Relaxed structures: Pb3SnSeTe3

In Pb3SnSeTe3, one Se atom in 4 was replaced by P or Bi. All runs used one cell of 32 atoms, in which the atoms and the lattice relaxed.

Pb3SnSeTe3 (P4/mmm), relaxed in r2SCAN (VASP):
{"group": "P4/mmm", "cell": {"a": 4.537, "c": 12.807}, "sites": [["Pb", "1b", 0, 0, 0.5], ["Pb", "2h", 0.5, 0.5, 0.2575], ["Se", "1d", 0.5, 0.5, 0.5], ["Sn", "1a", 0, 0, 0], ["Te", "1c", 0.5, 0.5, 0], ["Te", "2g", 0, 0, 0.2477]]}

Pb3SnSeTe3 (P4/mmm), relaxed in PBEsol (VASP):
{"group": "P4/mmm", "cell": {"a": 4.476, "c": 12.64}, "sites": [["Pb", "1b", 0, 0, 0.5], ["Pb", "2h", 0.5, 0.5, 0.2576], ["Se", "1d", 0.5, 0.5, 0.5], ["Sn", "1a", 0, 0, 0], ["Te", "1c", 0.5, 0.5, 0], ["Te", "2g", 0, 0, 0.2472]]}

P substituting for Se in Pb3SnSeTe3 (P4/mmm), 1 in 4, relaxed in r2SCAN (VASP):
{"group": "I4/mmm", "cell": {"a": 9.017, "c": 25.605}, "sites": [["P", "2b", 0, 0, 0.5], ["Pb", "4e", 0, 0, 0.1161], ["Pb", "4e", 0, 0, 0.388], ["Pb", "8g", 0, 0.5, 0.1197], ["Pb", "8h", 0.239, 0.239, 0.5], ["Se", "2a", 0, 0, 0], ["Se", "4c", 0, 0.5, 0], ["Sn", "8f", 0.25, 0.25, 0.25], ["Te", "4d", 0, 0.5, 0.25], ["Te", "4e", 0, 0, 0.2492], ["Te", "16m", 0.2496, 0.2496, 0.3729]]}

P substituting for Se in Pb3SnSeTe3 (P4/mmm), 1 in 4, relaxed in PBEsol (VASP):
{"group": "I4/mmm", "cell": {"a": 8.901, "c": 25.266}, "sites": [["P", "2b", 0, 0, 0.5], ["Pb", "4e", 0, 0, 0.1168], ["Pb", "4e", 0, 0, 0.3872], ["Pb", "8g", 0, 0.5, 0.1197], ["Pb", "8h", 0.2395, 0.2395, 0.5], ["Se", "2a", 0, 0, 0], ["Se", "4c", 0, 0.5, 0], ["Sn", "8f", 0.25, 0.25, 0.25], ["Te", "4d", 0, 0.5, 0.25], ["Te", "4e", 0, 0, 0.2496], ["Te", "16m", 0.2497, 0.2497, 0.3728]]}

P substituting for Se in Pb3SnSeTe3 (P4/mmm), 1 in 4, relaxed in PBE (CP2K):
{"group": "I4/mmm", "cell": {"a": 9.08, "c": 25.786}, "sites": [["P", "2b", 0, 0, 0.5], ["Pb", "4e", 0, 0, 0.1162], ["Pb", "4e", 0, 0, 0.3881], ["Pb", "8g", 0, 0.5, 0.1194], ["Pb", "8h", 0.2395, 0.2395, 0.5], ["Se", "2a", 0, 0, 0], ["Se", "4c", 0, 0.5, 0], ["Sn", "8f", 0.25, 0.25, 0.25], ["Te", "4d", 0, 0.5, 0.25], ["Te", "4e", 0, 0, 0.2491], ["Te", "16m", 0.2496, 0.2496, 0.3731]]}

Bi substituting for Se in Pb3SnSeTe3 (P4/mmm), 1 in 4, relaxed in r2SCAN (VASP):
{"group": "I4/mmm", "cell": {"a": 9.085, "c": 25.669}, "sites": [["Bi", "2b", 0, 0, 0.5], ["Pb", "4e", 0, 0, 0.1184], ["Pb", "4e", 0, 0, 0.3762], ["Pb", "8g", 0, 0.5, 0.1193], ["Pb", "8h", 0.2486, 0.2486, 0], ["Se", "2a", 0, 0, 0], ["Se", "4c", 0, 0.5, 0], ["Sn", "8f", 0.25, 0.25, 0.25], ["Te", "4d", 0, 0.5, 0.25], ["Te", "4e", 0, 0, 0.2475], ["Te", "16m", 0.2497, 0.2497, 0.1274]]}

Bi substituting for Se in Pb3SnSeTe3 (P4/mmm), 1 in 4, relaxed in PBEsol (VASP):
{"group": "I4/mmm", "cell": {"a": 8.965, "c": 25.328}, "sites": [["Bi", "2b", 0, 0, 0.5], ["Pb", "4e", 0, 0, 0.119], ["Pb", "4e", 0, 0, 0.3757], ["Pb", "8g", 0, 0.5, 0.1197], ["Pb", "8h", 0.2473, 0.2473, 0], ["Se", "2a", 0, 0, 0], ["Se", "4c", 0, 0.5, 0], ["Sn", "8f", 0.25, 0.25, 0.25], ["Te", "4d", 0, 0.5, 0.25], ["Te", "4e", 0, 0, 0.2474], ["Te", "16m", 0.2498, 0.2498, 0.1275]]}

Bi substituting for Se in Pb3SnSeTe3 (P4/mmm), 1 in 4, relaxed in PBE (CP2K):
{"group": "I4/mmm", "cell": {"a": 9.147, "c": 25.847}, "sites": [["Bi", "2b", 0, 0, 0.5], ["Pb", "4e", 0, 0, 0.1187], ["Pb", "4e", 0, 0, 0.376], ["Pb", "8g", 0, 0.5, 0.1193], ["Pb", "8h", 0.2481, 0.2481, 0], ["Se", "2a", 0, 0, 0], ["Se", "4c", 0, 0.5, 0], ["Sn", "8f", 0.25, 0.25, 0.25], ["Te", "4d", 0, 0.5, 0.25], ["Te", "4e", 0, 0, 0.2477], ["Te", "16m", 0.2497, 0.2497, 0.1272]]}
